Relaxed structures: CoPtAuCu

Films of CoPtAuCu with (110) faces were cut to different thicknesses. Each has the bulk's composition, and bare surfaces. Indices refer to the conventional cell of the ordered crystal (Pmm2). The in-plane lattice was held at the bulk's, and all atoms relaxed.

The (110) surface of CoPtAuCu (Pmm2), 4.4 Å film, spin-polarized, relaxed in PBE (doubtful: the cells may differ in a second way, such as a distortion that only some of them made, so their differences needn't come from the stated change):
8
Lattice="5.5938 0 0 0 4.6078 0 0 0 15.219" pbc="T T F"
Au 0.032 2.938 6.366
Pt 2.852 2.907 6.469
Cu 1.444 0.599 6.56
Co 4.062 0.575 6.659
Co 4.062 3.589 8.56
Cu 1.444 3.565 8.659
Pt 2.852 1.257 8.75
Au 0.032 1.226 8.853

The (110) surface of CoPtAuCu (Pmm2), 6.7 Å film, spin-polarized, relaxed in PBE:
12
Lattice="5.5938 0 0 0 4.6078 0 0 0 17.4379" pbc="T T F"
Au 0.02 2.968 6.409
Cu 1.463 0.603 6.485
Co 4.072 0.566 6.607
Pt 2.843 2.922 6.552
Au 0.036 1.24 8.719
Pt 2.84 1.24 8.719
Cu 1.408 3.544 8.719
Co 4.092 3.544 8.719
Co 4.072 1.914 10.83
Pt 2.843 4.166 10.886
Cu 1.463 1.876 10.953
Au 0.02 4.12 11.029

The (110) surface of CoPtAuCu (Pmm2), 8.9 Å film, spin-polarized, relaxed in PBE (doubtful: the cells may differ in a second way, such as a distortion that only some of them made, so their differences needn't come from the stated change):
16
Lattice="5.5938 0 0 0 4.6078 0 0 0 19.6569" pbc="T T F"
Au 0.016 3.084 6.357
Cu 1.461 0.749 6.531
Pt 2.834 3.028 6.473
Co 4.055 0.706 6.678
Co 4.101 3.78 8.543
Cu 1.43 3.746 8.581
Au 0.032 1.454 8.814
Pt 2.852 1.459 8.851
Au 0.032 3.949 10.843
Pt 2.852 3.944 10.806
Co 4.101 1.623 11.114
Cu 1.43 1.658 11.076
Co 4.055 0.09 12.979
Cu 1.461 0.046 13.126
Pt 2.834 2.375 13.184
Au 0.016 2.319 13.3
